Relaxed structures: PtFe

In PtFe, every Pt atom was replaced by Al, Ni or Ga. Each began in the structure of PtFe, and the atoms and the lattice relaxed within its symmetry.

PtFe (P4/mmm), spin-polarized, not the ground state, relaxed in LDA (Quantum ESPRESSO):
{"group": "P4/mmm", "cell": {"a": 2.669, "c": 3.624}, "sites": [["Fe", "1a", 0, 0, 0], ["Pt", "1d", 0.5, 0.5, 0.5]]}

PtFe (P4/mmm), spin-polarized, not the ground state, relaxed in r2SCAN (VASP):
{"group": "P4/mmm", "cell": {"a": 2.78, "c": 3.61}, "sites": [["Fe", "1a", 0, 0, 0], ["Pt", "1d", 0.5, 0.5, 0.5]]}

NiFe (P4/mmm), spin-polarized, not the ground state, relaxed in r2SCAN (VASP):
{"group": "P4/mmm", "cell": {"a": 2.535, "c": 3.476}, "sites": [["Fe", "1a", 0, 0, 0], ["Ni", "1d", 0.5, 0.5, 0.5]]}

GaFe (Pm-3m), spin-polarized, relaxed in LDA (Quantum ESPRESSO):
{"group": "Pm-3m", "cell": {"a": 2.821}, "sites": [["Fe", "1a", 0, 0, 0], ["Ga", "1b", 0.5, 0.5, 0.5]]}

GaFe (P4/mmm), held on the lattice of PtFe, spin-polarized, relaxed in PBEsol (VASP):
{"group": "P4/mmm", "cell": {"a": 2.701, "c": 3.651}, "sites": [["Fe", "1a", 0, 0, 0], ["Ga", "1d", 0.5, 0.5, 0.5]]}

GaFe (P4/mmm), held on the lattice of PtFe, spin-polarized, relaxed in r2SCAN (VASP):
{"group": "P4/mmm", "cell": {"a": 2.78, "c": 3.609}, "sites": [["Fe", "1a", 0, 0, 0], ["Ga", "1d", 0.5, 0.5, 0.5]]}
